Relaxed structures: ScPtIn2

Films of ScPtIn2 with (001) faces were cut to different thicknesses. Each has the bulk's composition, and bare surfaces. Indices refer to the conventional cell of the ordered crystal (Cmcm). The in-plane lattice was held at the bulk's, and all atoms relaxed.

The (001) surface of ScPtIn2 (Cmcm), 3.8 Å film, relaxed in r2SCAN:
4
Lattice="4.2689 0 0 -2.1344 5.0717 0 0 0 16.0678" pbc="T T F"
In 0 3.755 6.529
Sc 0 0.848 8.034
Pt 2.134 2.666 8.034
In 0 3.755 9.539

The (001) surface of ScPtIn2 (Cmcm), 3.8 Å film, relaxed in PBEsol:
4
Lattice="4.2397 0 0 -2.1199 5.0408 0 0 0 16.0678" pbc="T T F"
In 0 3.747 6.542
Sc 0 0.839 8.034
Pt 2.12 2.622 8.034
In 0 3.747 9.526

The (001) surface of ScPtIn2 (Cmcm), 7.6 Å film, relaxed in r2SCAN:
8
Lattice="4.2689 0 0 -2.1344 5.0717 0 0 0 19.8515" pbc="T T F"
In 0 3.828 6.57
Pt 2.134 2.723 7.875
Sc 0 0.759 7.95
In 0 3.666 9.589
In 2.134 1.405 10.262
Sc 2.134 4.313 11.901
Pt 0 2.348 11.977
In 2.134 1.243 13.281

The (001) surface of ScPtIn2 (Cmcm), 7.6 Å film, relaxed in PBEsol:
8
Lattice="4.2397 0 0 -2.1199 5.0408 0 0 0 19.8515" pbc="T T F"
In 0 3.868 6.599
Pt 2.12 2.716 7.881
Sc 0 0.778 7.965
In 0 3.645 9.59
In 2.12 1.396 10.262
Sc 2.12 4.263 11.886
Pt 0 2.325 11.97
In 2.12 1.172 13.253

The (001) surface of ScPtIn2 (Cmcm), 11.4 Å film, relaxed in r2SCAN:
12
Lattice="4.2689 0 0 -2.1344 5.0717 0 0 0 23.6351" pbc="T T F"
In 0 3.889 6.545
Pt 2.134 2.742 7.874
Sc 0 0.818 7.967
In 0 3.623 9.539
In 2.134 1.335 10.248
Pt 0 2.147 11.818
Sc 2.134 4.348 11.818
In 2.134 1.335 13.387
In 0 3.623 14.096
Sc 0 0.818 15.668
Pt 2.134 2.742 15.761
In 0 3.889 17.091

The (001) surface of ScPtIn2 (Cmcm), 11.4 Å film, relaxed in PBEsol:
12
Lattice="4.2397 0 0 -2.1199 5.0408 0 0 0 23.6351" pbc="T T F"
In 0 3.906 6.589
Pt 2.12 2.718 7.894
Sc 0 0.811 8.011
In 0 3.596 9.554
In 2.12 1.314 10.259
Pt 0 2.124 11.818
Sc 2.12 4.305 11.818
In 2.12 1.314 13.376
In 0 3.596 14.081
Sc 0 0.811 15.624
Pt 2.12 2.718 15.742
In 0 3.906 17.046

The (001) surface of ScPtIn2 (Cmcm), 15.1 Å film, relaxed in r2SCAN:
16
Lattice="4.2689 0 0 -2.1344 5.0717 0 0 0 27.4188" pbc="T T F"
In 0 3.988 6.53
Pt 2.134 2.828 7.837
Sc 0 0.888 7.959
In 0 3.686 9.525
In 2.134 1.402 10.218
Pt 0 2.201 11.791
Sc 2.134 4.372 11.863
In 2.134 1.386 13.331
In 0 3.686 14.088
Sc 0 0.7 15.556
Pt 2.134 2.87 15.628
In 0 3.669 17.201
In 2.134 1.385 17.894
Sc 2.134 4.184 19.46
Pt 0 2.244 19.582
In 2.134 1.084 20.888

The (001) surface of ScPtIn2 (Cmcm), 15.1 Å film, relaxed in PBEsol:
16
Lattice="4.2397 0 0 -2.1199 5.0408 0 0 0 27.4188" pbc="T T F"
In 0 4.01 6.588
Pt 2.12 2.812 7.877
Sc 0 0.889 8.018
In 0 3.671 9.555
In 2.12 1.39 10.245
Pt 0 2.185 11.805
Sc 2.12 4.339 11.871
In 2.12 1.371 13.337
In 0 3.67 14.082
Sc 0 0.701 15.548
Pt 2.12 2.856 15.614
In 0 3.65 17.173
In 2.12 1.37 17.864
Sc 2.12 4.152 19.401
Pt 0 2.229 19.542
In 2.12 1.031 20.831
